Relaxed structures: W3MoGeSi7

In W3MoGeSi7, one W atom in 6 (next to 10 Si) was replaced by Ti or Hf. All runs used one cell of 24 atoms, in which the atoms and the lattice relaxed.

Ti substituting for W (next to 10 Si) in W3MoGeSi7 (Amm2), 1 in 6, relaxed in PBE (VASP):
24
Lattice="6.4787 0 0 0 -6.4855 0 3.2393 3.2428 -7.9527" pbc="T T T"
W 4.859 -3.243 -7.947
Ti 8.098 -3.243 -7.945
Mo 4.859 0 -7.937
Mo 8.098 0 -7.936
Si 3.239 -1.611 -6.637
Si 6.479 -1.611 -6.637
Si 3.239 1.611 -6.637
Si 6.479 1.611 -6.637
Si 4.859 -3.243 -5.309
Si 8.098 -3.243 -5.336
Si 4.859 0 -5.308
Si 8.098 0 -5.305
W 3.24 -1.597 -4.002
W 6.478 -1.597 -4.002
W 3.24 1.597 -4.002
W 6.478 1.597 -4.002
Ge 4.859 -3.243 -2.651
Si 1.62 0 -2.676
Ge 1.62 -3.243 -2.648
Si 4.859 0 -2.644
Si 3.241 -4.897 -1.285
Si 6.477 -4.897 -1.285
Si 3.241 -1.588 -1.285
Si 6.477 -1.588 -1.285

Hf substituting for W (next to 10 Si) in W3MoGeSi7 (Amm2), 1 in 6, relaxed in PBE (VASP):
24
Lattice="6.5163 0 0 0 -6.5208 0 3.2581 3.2604 -7.9998" pbc="T T T"
W 4.887 -3.26 -7.994
Hf 8.145 -3.26 -7.992
Mo 4.887 0 -7.985
Mo 8.145 0 -7.982
Si 3.286 -1.591 -6.659
Si 6.488 -1.591 -6.659
Si 3.286 1.591 -6.659
Si 6.488 1.591 -6.659
Si 4.887 -3.26 -5.334
Si 8.145 -3.26 -5.329
Si 4.887 0 -5.324
Si 8.145 0 -5.329
W 3.259 -1.605 -4.025
W 6.515 -1.605 -4.025
W 3.259 1.605 -4.025
W 6.515 1.605 -4.025
Ge 1.629 -3.26 -2.68
Ge 4.887 -3.26 -2.674
Si 1.629 0 -2.701
Si 4.887 0 -2.693
Si 3.226 -4.894 -1.312
Si 6.548 -4.894 -1.312
Si 3.226 -1.627 -1.312
Si 6.548 -1.627 -1.312

Hf substituting for W (next to 10 Si) in W3MoGeSi7 (Amm2), 1 in 6, relaxed in r2SCAN (VASP):
24
Lattice="6.4841 0 0 0 -6.4866 0 3.2421 3.2433 -7.935" pbc="T T T"
W 4.863 -3.243 -7.93
Hf 8.105 -3.243 -7.928
Mo 4.863 0 -7.921
Mo 8.105 0 -7.919
Si 3.271 -1.583 -6.605
Si 6.455 -1.583 -6.605
Si 3.271 1.583 -6.605
Si 6.455 1.583 -6.605
Si 4.863 -3.243 -5.288
Si 8.105 -3.243 -5.284
Si 4.863 0 -5.277
Si 8.105 0 -5.281
W 3.243 -1.599 -3.99
W 6.483 -1.599 -3.99
W 3.243 1.599 -3.99
W 6.483 1.599 -3.99
Ge 1.621 -3.243 -2.66
Ge 4.863 -3.243 -2.654
Si 1.621 0 -2.682
Si 4.863 0 -2.674
Si 3.209 -4.868 -1.303
Si 6.517 -4.868 -1.303
Si 3.209 -1.619 -1.303
Si 6.517 -1.619 -1.303
